Computed properties of Ni5In2Bi (I4/mmm)

Ni5In2Bi was modelled from Ag5In2Sn (I4/mmm) by replacing Ag by Ni, then replacing Sn by Bi.

Method
r2SCAN: meta-GGA DFT (VASP), gave the structure
HSE06: hybrid DFT (VASP), at the r2SCAN geometry
PBEsol: plane-wave DFT (VASP), relaxed for itself

Computing times, on virtual CPUs of a shared Intel Xeon server
Method | k-points | One run
r2SCAN (VASP) | 8×8×8 | not given
r2SCAN (GPAW) | 8×8×8 | 4.4 min on 8 CPUs
PBEsol (VASP) | 8×8×8 | not given
TASK (VASP) | 8×8×8 | not given
SCAN (VASP) | 8×8×8 | not given
HSE06 (VASP) | 6×6×6 | not given
RPA@r2SCAN (VASP) | n/a | not given
One run is the wall time to compute the 8-atom cell from scratch, at fixed geometry with those k-points, plus any analysis of its bands, orbitals and charges, which differs between methods. HSE06 (VASP) takes its exact exchange from every second k-point along each axis. The RPA's time for a cell covers about twenty starts of its program, on the primitive cell and several k-meshes, which count as one run.

A machine-learned potential finds that this structure, once disturbed, distorts and gains at least 43 meV per atom. The properties listed below are for a state with no moment on Ni. HSE06 tends to make a metal's bands too wide and its moments too large, so a GGA is often nearer to measurement. The density of states is a broadened average over interpolated bands, and can be 20% or more from the value at the Fermi level itself.

Structure
The crystal is tetragonal (I4/mmm). Its primitive cell in extended XYZ format, in Å:
8
Lattice="-3.1719 3.1719 2.903 3.1719 -3.1719 2.903 3.1719 3.1719 -2.903" pbc="T T T"
Ni 0 0 0
Ni 1.586 1.586 1.452
Ni -1.586 1.586 1.452
Ni 1.586 1.586 -1.452
Ni 1.586 -1.586 1.452
In 0 3.172 0
In 3.172 0 0
Bi 0 0 2.903

Stability
At 0 K, the machine-learned potential PET-OMat-S finds it unstable, with imaginary vibration at the zone centre (down to 69i cm⁻¹). In r2SCAN it is unstable against its elements. The RPA's numerical error is about 5 meV per atom in a crystal with a clear gap and 15 in one without, or at times three times that, so it doesn't resolve smaller differences. Its formation energies count from magnetic elements whose own energies can be 0.1 to 0.2 eV per atom off. In RPA@r2SCAN (VASP), at the r2SCAN geometry, this crystal's formation energy from the elements is 0.074 eV/atom.

Properties
Property | r2SCAN | HSE06 | PBEsol
Formation energy (eV/atom) | 0.136 | n/a | 0.077
Volume per atom (Å³) | 14.60 | n/a | 14.38
Bulk modulus (GPa) | n/a | n/a | 142
Density of states at E_F (states/eV per atom) | 0.66 | 0.35 | 0.69
Shear modulus (GPa) | n/a | n/a | 39

It has no band gap in r2SCAN, and the states at the Fermi level are mainly Ni d. It has none in HSE06 either.